Crystal record: Sr3Ta2NbO9 (P-3m1)

Sr3Ta2NbO9 was modelled from SrRuO3 (Amm2; itself made from BaTiO3 by substitution) by replacing Ru by Ta, then replacing 33.3% of the Ta by Nb in an ordered pattern.

How was it computed?
We optimised the atoms and lattice with plane-wave r2SCAN in our DFT code, keeping the symmetry. For comparison we relaxed it with the machine-learned potential MACE-MPA-0.

Computing times, on virtual CPUs of a shared Intel Xeon (Granite Rapids) server
Method | k-points | One run
r2SCAN (our DFT code) | 7×7×5 | 50 s on 1 CPU
r2SCAN (VASP) | 7×7×5 | not given
r2SCAN+rVV10 (our DFT code) | 7×7×5 | 54 s on 1 CPU
MACE-MPA-0 | n/a | under 1 s on 1 CPU
One run is the wall time to compute the 15-atom cell from scratch, at fixed geometry with those k-points, plus any analysis of its bands, orbitals and charges, which differs between methods.

The density of states is a broadened average over interpolated bands, and can be 20% or more from the value at the Fermi level itself.

Where are the atoms?
The crystal is trigonal (P-3m1). Its primitive cell in extended XYZ format, in Å:
15
Lattice="4.0346 -2.8529 2.8529 0 0 5.7057 -4.0381 -5.7107 0" pbc="T T T"
O -2.018 -4.264 4.272
O 2.015 -1.445 7.093
O 2.016 -4.281 4.256
O 2.015 -1.445 4.272
O 2.016 -4.281 7.109
O -2.018 -4.264 1.388
O 4.01 -2.855 5.683
O -0.001 -2.855 5.683
O 0.022 -5.707 2.83
Sr -4.027 -5.694 5.683
Sr -0.001 -2.855 2.83
Sr -0.014 -5.725 5.683
Nb -2.02 -5.71 2.83
Ta 2.025 -2.842 5.683
Ta -2.028 -2.867 5.683

What is known of its stability?
At 0 K, MACE-MPA-0 finds it unstable, with imaginary vibration in a supercell of 60 atoms (down to 73i cm⁻¹). Its r2SCAN energy of mixing from SrTaO3 and SrNbO3 in the Pm-3m structure is −9 meV/atom.

What does the calculation predict?
Method | Formation energy (eV/atom) | Volume per atom (Å³) | Bulk modulus (GPa) | Density of states within 0.4 eV of E_F (states/eV per atom)
r2SCAN | −3.122 | 13.15 | n/a | 0.23
MACE-MPA-0 | −2.990 | 13.47 | 177 | n/a

It has no band gap in r2SCAN, and the states at the Fermi level are mainly Nb d and Ta d.